Relaxed structures: MgCd3TeSe3

In MgCd3TeSe3, every Cd atom was replaced by Zn, Hg or Pb. Each began in the structure of MgCd3TeSe3, and the atoms and the lattice relaxed within its symmetry.

MgZn3TeSe3 (Cm), relaxed in PBEsol (VASP):
{"group": "Cm", "cell": {"a": 15.217, "b": 4.123, "c": 7.109, "beta": 117.39}, "sites": [["Mg", "2a", 0.4978, 0, 0.187], ["Se", "2a", 0.0704, 0, 0.4123], ["Se", "2a", 0.3092, 0, 0.9752], ["Se", "2a", 0.31, 0.5, 0.4723], ["Te", "2a", 0.0611, 0.5, 0.8865], ["Zn", "2a", 0.2533, 0.5, 0.0826], ["Zn", "2a", 0.2537, 0, 0.5869], ["Zn", "2a", 0.4927, 0.5, 0.6454]]}

MgHg3TeSe3 (Cm), relaxed in PBEsol (VASP):
{"group": "Cm", "cell": {"a": 16.183, "b": 4.392, "c": 7.573, "beta": 117.89}, "sites": [["Hg", "2a", 0.2498, 0, 0.5803], ["Hg", "2a", 0.2555, 0.5, 0.0771], ["Hg", "2a", 0.4944, 0.5, 0.6537], ["Mg", "2a", 0.4993, 0, 0.1911], ["Se", "2a", 0.0606, 0, 0.3906], ["Se", "2a", 0.3082, 0.5, 0.4711], ["Se", "2a", 0.3189, 0, 0.9801], ["Te", "2a", 0.0617, 0.5, 0.9043]]}

MgPb3TeSe3 (P1), held on the lattice of MgCd3TeSe3, relaxed in PBEsol (VASP):
8
Lattice="0.0003 4.3671 -0.0004 -3.5317 -0.0008 6.6532 8.0373 -2.183 0.0032" pbc="T T T"
Mg 6.743 -0.01 0.754
Se 1.225 2.249 1.138
Pb 3.993 2.171 1.576
Se 6.677 2.178 2.328
Pb 1.318 0.062 3.104
Te 4.129 -0.043 4.452
Pb -2.015 -0.042 5.274
Se 0.875 -0.015 6.349
